Crystal record: LiNi6AsP3 (P-6m2)

The starting structure is that of LiCo6P4 (P-6m2), with Co replaced by Ni, and the P on one of its sites replaced by As.

Method
VASP relaxed the atoms and the lattice in PBE, with PBE PAW potentials (Li_sv, P, Ni_pv, As), a 520 eV cutoff, Gaussian smearing of 0.1 eV and 5×5×8 k-points along the computed cell's own vectors. The spins are collinear and spin–orbit coupling is left out, so no moment has an orbital part. An atom's moment is the part within a sphere round it, so the atoms' moments needn't add up to the cell's.

Computing times, on virtual CPUs of a shared server
Method | k-points | Work | Runs | Total CPU time
PBE (VASP) | 5×5×8 | 1 cell of 11 atoms, relaxed | 6 | 4.2 h
A total includes any relaxation, mostly from another method's geometry, and further runs for band edges, spin states, other properties or references, whose cells and meshes can differ.

The PBE formation energy is against the pure elements, each relaxed by the same method, and has no fitted corrections. In a test on known compounds, such values lay typically 0.05 eV per atom from measured enthalpies, and over 0.18 in one case of ten. It doesn't show whether the crystal is stable against other compounds.

Structure
The crystal is hexagonal, P-6m2 (No. 187), with a = 6.744 Å, c = 3.413 Å. These and the sites are of the conventional cell, and the computed one has 11 atoms.

Element | Site | Position | Spin moment in PBE (μB)
Li | 1e | 2/3, 1/3, 0 | 0.00
P | 3k | 0.0264, 0.5132, 1/2 | 0.00
Ni | 3k | 0.2820, 0.1410, 1/2 | 0.00
Ni | 3j | 0.2075, 0.4149, 0 | 0.00
As | 1a | 0, 0, 0 | 0.00

Results
Net spin moment of the 11-atom cell: PBE gives 0.00 μB
Formation energy: PBE gives −0.469 eV/atom
Volume: PBE gives 12.22 Å³ per atom

In PBE the state given has no atom with a moment of 0.1 μB or more, and no gap or one of under 0.1 eV. Its spins started with sizes of 1.5 μB on Ni. The crystal was first relaxed from a start with parallel spins, and two other patterns of signs were then tried at that geometry. Both ended with much the same moments as the first. An order that wasn't tried may lie lower. The relaxation kept the symmetry of the atoms and their starting spins. Any distortions of under 0.02 Å were then averaged out.